Relaxed structures: Nb2GaC

One point defect at a time was put into Nb2GaC: C vacancy; Ga vacancy; Nb vacancy. The perfect cell has 32 atoms. Its lattice was held, and the atoms relaxed.

A neutral C vacancy in Nb2GaC (P63/mmc), 32-atom cell, relaxed in PBE (VASP):
{"group": "P-3m1", "cell": {"a": 6.296, "c": 13.598}, "sites": [["C", "1b", 0, 0, 0.5], ["C", "3e", 0, 0.5, 0], ["C", "3f", 0, 0.5, 0.5], ["Ga", "2d", "1/3", "2/3", 0.2477], ["Ga", "6i", 0.1669, 0.3338, 0.7499], ["Nb", "2d", "1/3", "2/3", 0.5885], ["Nb", "2d", "1/3", "2/3", 0.9121], ["Nb", "6i", 0.1657, 0.3314, 0.0894], ["Nb", "6i", 0.1668, 0.3336, 0.4106]]}

A neutral Ga vacancy in Nb2GaC (P63/mmc), 32-atom cell, relaxed in PBE (VASP):
{"group": "P-6m2", "cell": {"a": 6.296, "c": 13.598}, "sites": [["C", "2i", "2/3", "1/3", 0.2441], ["C", "6n", 0.1677, 0.3354, 0.2482], ["Ga", "1d", "1/3", "2/3", 0.5], ["Ga", "3j", 0.5046, 0.0091, 0], ["Ga", "3k", 0.3306, 0.1653, 0.5], ["Nb", "2g", 0, 0, 0.3373], ["Nb", "2h", "1/3", "2/3", 0.1583], ["Nb", "6n", 0.3287, 0.1643, 0.1597], ["Nb", "6n", 0.5, 0.0001, 0.3372]]}

A neutral Nb vacancy in Nb2GaC (P63/mmc), 32-atom cell, relaxed in PBE (VASP):
{"group": "P3m1", "cell": {"a": 6.296, "c": 13.598}, "sites": [["C", "1c", "2/3", "1/3", 0.5003], ["C", "1c", "2/3", "1/3", 0.9971], ["C", "3d", 0.1677, 0.3355, 0.5005], ["C", "3d", 0.1685, 0.3369, 0.9973], ["Ga", "1a", 0, 0, 0.2495], ["Ga", "1b", "1/3", "2/3", 0.7516], ["Ga", "3d", 0.3169, 0.1584, 0.7537], ["Ga", "3d", 0.5036, 0.0072, 0.2491], ["Nb", "1a", 0, 0, 0.5881], ["Nb", "1b", "1/3", "2/3", 0.0943], ["Nb", "1b", "1/3", "2/3", 0.4094], ["Nb", "3d", 0.0054, 0.5027, 0.9126], ["Nb", "3d", 0.3282, 0.1641, 0.0853], ["Nb", "3d", 0.3331, 0.1666, 0.4112], ["Nb", "3d", 0.5001, 0.0002, 0.5899]]}
